Relaxed structures: Ti3InN4

One point defect at a time was put into Ti3InN4: N vacancy (next to 6 Ti); N vacancy (next to 2 In and 4 Ti); Ti-on-In antisite. The perfect cell has 32 atoms. Its lattice was held, and the atoms relaxed.

A neutral N vacancy (next to 6 Ti) in Ti3InN4 (Pm-3m), 32-atom cell, relaxed in PBEsol (Quantum ESPRESSO):
{"group": "Im-3m", "cell": {"a": 8.667}, "sites": [["In", "8c", 0.25, 0.25, 0.25], ["N", "6b", 0, 0, 0.5], ["N", "24h", 0, 0.2478, 0.2478], ["Ti", "12d", 0, 0.25, 0.5], ["Ti", "12e", 0, 0, 0.2716]]}

A neutral N vacancy (next to 2 In and 4 Ti) in Ti3InN4 (Pm-3m), 32-atom cell, relaxed in PBEsol (Quantum ESPRESSO):
{"group": "I4/mmm", "cell": {"a": 8.667, "c": 8.667}, "sites": [["In", "4d", 0, 0.5, 0.25], ["In", "4e", 0, 0, 0.3023], ["N", "2a", 0, 0, 0], ["N", "4c", 0, 0.5, 0], ["N", "8h", 0.2492, 0.2492, 0.5], ["N", "16n", 0, 0.2496, 0.2466], ["Ti", "8f", 0.25, 0.25, 0.25], ["Ti", "8i", 0, 0.2387, 0], ["Ti", "8j", 0, 0.2637, 0.5]]}

A neutral Ti-on-In antisite in Ti3InN4 (Pm-3m), 32-atom cell, relaxed in PBEsol (Quantum ESPRESSO):
{"group": "Im-3m", "cell": {"a": 8.667}, "sites": [["In", "6b", 0, 0, 0.5], ["N", "8c", 0.25, 0.25, 0.25], ["N", "12d", 0, 0.25, 0.5], ["N", "12e", 0, 0, 0.2427], ["Ti", "2a", 0, 0, 0], ["Ti", "24h", 0, 0.243, 0.243]]}
